Computed properties of VMoFe2 (P4/mmm)

The starting structure is a calculated one from the Alexandria database (agm001150832).

Method
PBEsol: plane-wave DFT (GPAW), gave the structure
r2SCAN: meta-GGA DFT (VASP), relaxed for itself
SCAN+rVV10: meta-GGA DFT (VASP), at the PBEsol geometry

Computing times, on virtual CPUs of a shared Intel Xeon server
Method | k-points | One run
PBEsol (GPAW) | 14×14×6 | 68 s on 2 CPUs
r2SCAN (VASP) | 14×14×6 | not given
r2SCAN-L (VASP) | 14×14×6 | not given
SCAN+rVV10 (VASP) | 14×14×6 | not given
PBEsol+DMFT (w2dynamics) | 12×12×6 | not given
One run is the wall time to compute the 4-atom cell from scratch, at fixed geometry with those k-points, plus any analysis of its bands, orbitals and charges, which differs between methods. DMFT's k-points and times are for primitive cells, which can have fewer atoms, and one run covers its bands and all the iterations of its loop.

The properties listed below are for a state with no moment on Fe. The Fermi velocity is from interpolated bands, which at times puts it 10 to 20% too low. SCAN+rVV10 is the meta-GGA SCAN with nonlocal correlation for dispersion forces. The density of states is a broadened average over interpolated bands, and can be 20% or more from the value at the Fermi level itself.

Structure
The crystal is tetragonal (P4/mmm). Its primitive cell in POSCAR format:
VMoFe2
1.0
2.7465 0 0
0 2.7465 0
0 0 6.3738
V Fe Mo
1 2 1
Direct
0 0 0
0.5 0.5 0.2167
0.5 0.5 0.7833
0 0 0.5

Stability
At 0 K, PBEsol in the program VASP finds no imaginary vibration at the zone centre.

Properties
Property | PBEsol | r2SCAN | SCAN+rVV10
Formation energy (eV/atom) | −0.070 | 0.205 | n/a
Volume per atom (Å³) | 12.02 | 12.14 | n/a
Bulk modulus (GPa) | n/a | 272 | n/a
Density of states at E_F (states/eV per atom) | 0.58 | 0.48 | 0.46
Shear modulus (GPa) | n/a | 123 | n/a
Debye temperature from elasticity (K) | n/a | 541 | n/a
Highest phonon at Γ (cm⁻¹) | n/a | 312 | n/a
Mean Fermi velocity (10⁵ m/s) | 3.4 | 4.0 | 4.1

It has no band gap in PBEsol, and the states at the Fermi level are mainly Fe d and Mo d. The machine-learned potential SevenNet-l3i5 has no result, as it relaxes the parent to another structure. Dynamical mean-field theory (PBEsol+DMFT in w2dynamics; U = 6.6 eV and J = 0.82 eV on Fe d; U = 3.2 eV and J = 0.53 eV on Mo d; U = 4.9 eV and J = 0.64 eV on V d) describes the paramagnet at 600 K. Such results depend on U and J. The paramagnet is a Fermi liquid. It has a mass enhancement of 1.4 and no large unscreened d moment.